Computed properties of Ca2HfSnO6 (C2/m)

This crystal was derived from Sr2HfSnO6 (C2/m; itself made from SrSnO3 by substitution) by replacing Sr by Ca.

Our DFT code relaxed the cell in r2SCAN, with our DFT code's soft PAW datasets, plane waves to 500 eV, Gaussian smearing of 0.02 eV. A copy was also relaxed with LDA (our DFT code) and the machine-learned potential SevenNet-0+D3(BJ).

Computing times, on virtual CPUs of a shared Intel Xeon (Granite Rapids) server
Method | k-points | One run
r2SCAN (our DFT code) | 6×6×6 | 60 s on 1 CPU
r2SCAN (GPAW) | 6×6×6 | not given
LDA (our DFT code) | 6×6×6 | 36 s on 1 CPU
LAK (VASP) | 6×6×6 | not given
SevenNet-0+D3(BJ) | n/a | under 1 s on 1 CPU
One run is the wall time to compute the 10-atom cell from scratch, at fixed geometry with those k-points, plus any analysis of its bands, orbitals and charges, which differs between methods.

Property | r2SCAN | LDA | SevenNet-0+D3(BJ)
Band gap (eV) | 4.84 | 4.14 | n/a
Formation energy (eV/atom) | −3.057 | −3.144 | −2.959
Volume per atom (Å³) | 12.69 | 12.25 | 12.77
Bulk modulus (GPa) | n/a | 181 | 156
Harmonic-mean electron mass (m_e) | 0.547 | 0.534 | n/a

In r2SCAN the gap is direct; the valence edge is mainly O p; the conduction edge is mainly Hf d and Sn s.

At 0 K, LDA finds no imaginary vibration at the zone centre, though SevenNet-0+D3(BJ) finds it unstable, with imaginary vibration in a supercell of 80 atoms (down to 125i cm⁻¹).

The crystal is monoclinic (C2/m). Its primitive cell in extended XYZ format, in Å:
10
Lattice="4.8571 -2.8415 0.0291 4.8571 2.8415 0.0291 -3.2646 0 4.579" pbc="T T T"
O 3.652 -1.417 0.885
O 2.797 -1.417 3.752
O 2.797 1.417 3.752
O 3.652 1.417 0.885
O 0.343 0 2.951
O 6.106 0 1.686
Ca 4.769 0 3.584
Ca 1.681 0 1.053
Sn 4.857 0 0.029
Hf -1.632 0 2.29

Ca has 5 O at 2.32 to 2.43 Å; Hf has 6 O at 2.07 to 2.08 Å; Sn has 6 O at 2.05 to 2.08 Å.